Relaxed structures: Ga3N2P

In Ga3N2P, one N atom in 12 (site 2 of 2) was replaced by C or O. All runs used one cell of 36 atoms, in which the atoms and the lattice relaxed.

Ga3N2P (P31m), relaxed in OFR2 (VASP):
{"group": "P31m", "cell": {"a": 5.887, "c": 5.576}, "sites": [["Ga", "1a", 0, 0, 0.4829], ["Ga", "2b", "1/3", "2/3", 0.5422], ["Ga", "3c", 0, 0.705, 0.9762], ["N", "1a", 0, 0, 0.1234], ["N", "3c", 0, 0.6802, 0.6244], ["P", "2b", "1/3", "2/3", 0.1287]]}

C substituting for N (site 2 of 2) in Ga3N2P (P31m), 1 in 12, relaxed in r2SCAN (VASP):
{"group": "R3m", "cell": {"a": 10.209, "c": 16.878}, "sites": [["C", "3a", 0, 0, 0.2913], ["Ga", "3a", 0, 0, 0.173], ["Ga", "3a", 0, 0, 0.5058], ["Ga", "3a", 0, 0, 0.8381], ["Ga", "9b", 0.1957, 0.0978, 0.3434], ["Ga", "9b", 0.1968, 0.0984, 0.008], ["Ga", "9b", 0.198, 0.099, 0.6746], ["Ga", "18c", 0.0014, 0.334, 0.8193], ["N", "3a", 0, 0, 0.626], ["N", "3a", 0, 0, 0.9584], ["N", "9b", 0.2135, 0.1068, 0.7912], ["N", "9b", 0.2142, 0.1071, 0.1234], ["N", "9b", 0.2151, 0.1076, 0.4597], ["P", "18c", 0.0004, 0.3326, 0.9567]]}

C substituting for N (site 2 of 2) in Ga3N2P (P31m), 1 in 12, relaxed in PBEsol (VASP):
{"group": "R3m", "cell": {"a": 10.179, "c": 16.851}, "sites": [["C", "3a", 0, 0, 0.291], ["Ga", "3a", 0, 0, 0.1731], ["Ga", "3a", 0, 0, 0.506], ["Ga", "3a", 0, 0, 0.8385], ["Ga", "9b", 0.1952, 0.0976, 0.3438], ["Ga", "9b", 0.1964, 0.0982, 0.0083], ["Ga", "9b", 0.1975, 0.0987, 0.6749], ["Ga", "18c", 0.0013, 0.334, 0.8188], ["N", "3a", 0, 0, 0.6259], ["N", "3a", 0, 0, 0.9584], ["N", "9b", 0.2134, 0.1067, 0.7914], ["N", "9b", 0.214, 0.107, 0.1235], ["N", "9b", 0.2149, 0.1075, 0.4598], ["P", "18c", 0.0005, 0.3326, 0.9565]]}

C substituting for N (site 2 of 2) in Ga3N2P (P31m), 1 in 12, relaxed in OFR2 (VASP):
{"group": "R3m", "cell": {"a": 10.175, "c": 16.843}, "sites": [["C", "3a", 0, 0, 0.2909], ["Ga", "3a", 0, 0, 0.1729], ["Ga", "3a", 0, 0, 0.5057], ["Ga", "3a", 0, 0, 0.8384], ["Ga", "9b", 0.1957, 0.0978, 0.3434], ["Ga", "9b", 0.1968, 0.0984, 0.0081], ["Ga", "9b", 0.1976, 0.0988, 0.6748], ["Ga", "18c", 0.0013, 0.334, 0.8193], ["N", "3a", 0, 0, 0.6257], ["N", "3a", 0, 0, 0.9583], ["N", "9b", 0.2135, 0.1068, 0.7914], ["N", "9b", 0.2142, 0.1071, 0.1236], ["N", "9b", 0.2151, 0.1075, 0.4597], ["P", "18c", 0.0003, 0.3326, 0.9566]]}

O substituting for N (site 2 of 2) in Ga3N2P (P31m), 1 in 12, relaxed in r2SCAN (VASP):
{"group": "R3m", "cell": {"a": 10.252, "c": 16.908}, "sites": [["Ga", "3a", 0, 0, 0.1599], ["Ga", "3a", 0, 0, 0.5067], ["Ga", "3a", 0, 0, 0.8384], ["Ga", "9b", 0.1964, 0.0982, 0.6758], ["Ga", "9b", 0.1983, 0.0991, 0.0058], ["Ga", "9b", 0.2032, 0.1016, 0.3452], ["Ga", "18c", 0.0004, 0.3329, 0.8188], ["N", "3a", 0, 0, 0.6268], ["N", "3a", 0, 0, 0.9587], ["N", "9b", 0.2128, 0.1064, 0.4599], ["N", "9b", 0.2131, 0.1065, 0.792], ["N", "9b", 0.2145, 0.1072, 0.1232], ["O", "3a", 0, 0, 0.3014], ["P", "18c", 0.001, 0.3358, 0.9566]]}

O substituting for N (site 2 of 2) in Ga3N2P (P31m), 1 in 12, relaxed in PBEsol (VASP):
{"group": "R3m", "cell": {"a": 10.229, "c": 16.835}, "sites": [["Ga", "3a", 0, 0, 0.1626], ["Ga", "3a", 0, 0, 0.5067], ["Ga", "3a", 0, 0, 0.8389], ["Ga", "9b", 0.1957, 0.0978, 0.6759], ["Ga", "9b", 0.1974, 0.0987, 0.0068], ["Ga", "9b", 0.2026, 0.1013, 0.3447], ["Ga", "18c", 0.0001, 0.3328, 0.8183], ["N", "3a", 0, 0, 0.6265], ["N", "3a", 0, 0, 0.959], ["N", "9b", 0.2122, 0.1061, 0.4598], ["N", "9b", 0.2127, 0.1063, 0.7923], ["N", "9b", 0.2138, 0.1069, 0.1241], ["O", "3a", 0, 0, 0.2967], ["P", "18c", 0.0004, 0.3353, 0.9566]]}

O substituting for N (site 2 of 2) in Ga3N2P (P31m), 1 in 12, relaxed in OFR2 (VASP):
{"group": "R3m", "cell": {"a": 10.221, "c": 16.844}, "sites": [["Ga", "3a", 0, 0, 0.1624], ["Ga", "3a", 0, 0, 0.5064], ["Ga", "3a", 0, 0, 0.8388], ["Ga", "9b", 0.1959, 0.098, 0.6758], ["Ga", "9b", 0.1976, 0.0988, 0.0067], ["Ga", "9b", 0.203, 0.1015, 0.3445], ["Ga", "18c", 0.0001, 0.3328, 0.8186], ["N", "3a", 0, 0, 0.6263], ["N", "3a", 0, 0, 0.9589], ["N", "9b", 0.2125, 0.1062, 0.4596], ["N", "9b", 0.2129, 0.1064, 0.7922], ["N", "9b", 0.2142, 0.1071, 0.124], ["O", "3a", 0, 0, 0.2977], ["P", "18c", 0.0004, 0.3352, 0.9565]]}
